Relaxed structures: PtTeBr2

In PtTeBr2, every Te atom was replaced by S or Se. Each began in the structure of PtTeBr2, and the atoms and the lattice relaxed within its symmetry.

PtSBr2 (P21/m), relaxed in rVV10 (our DFT code):
{"group": "P2_1/m", "cell": {"a": 7.483, "b": 3.556, "c": 7.768, "beta": 101.59}, "sites": [["Br", "2e", 0.1866, 0.25, 0.3804], ["Br", "2e", 0.445, 0.75, 0.7768], ["Pt", "2e", 0.0239, 0.25, 0.7874], ["S", "2e", 0.1994, 0.75, 0.9226]]}

PtSeBr2 (P21/m), relaxed in rVV10 (our DFT code):
{"group": "P2_1/m", "cell": {"a": 7.498, "b": 3.7, "c": 7.715, "beta": 103.07}, "sites": [["Br", "2e", 0.1788, 0.25, 0.3943], ["Br", "2e", 0.4442, 0.75, 0.7702], ["Pt", "2e", 0.0153, 0.25, 0.7895], ["Se", "2e", 0.1993, 0.75, 0.9516]]}

PtSeBr2 (P21/m), relaxed in rev-vdW-DF2 (CP2K):
{"group": "P2_1/m", "cell": {"a": 7.421, "b": 3.693, "c": 7.681, "beta": 103.83}, "sites": [["Br", "2e", 0.172, 0.25, 0.394], ["Br", "2e", 0.4384, 0.75, 0.7702], ["Pt", "2e", 0.0169, 0.25, 0.7969], ["Se", "2e", 0.2001, 0.75, 0.9661]]}

PtSeBr2 (P21/m), held on the lattice of PtTeBr2, relaxed in r2SCAN+rVV10 (our DFT code):
{"group": "P2_1/m", "cell": {"a": 7.66, "b": 3.787, "c": 8.492, "beta": 111.61}, "sites": [["Br", "2e", 0.0967, 0.25, 0.3598], ["Br", "2e", 0.4445, 0.75, 0.7793], ["Pt", "2e", 0.1494, 0.75, 0.1841], ["Se", "2e", 0.2185, 0.25, 0.0321]]}

PtSeBr2 (P21/m), held on the lattice of PtTeBr2, relaxed in rVV10 (our DFT code):
{"group": "P2_1/m", "cell": {"a": 7.527, "b": 3.871, "c": 8.724, "beta": 112.72}, "sites": [["Br", "2e", 0.1158, 0.25, 0.3692], ["Br", "2e", 0.4147, 0.75, 0.782], ["Pt", "2e", 0.1592, 0.75, 0.1896], ["Se", "2e", 0.2248, 0.25, 0.0355]]}
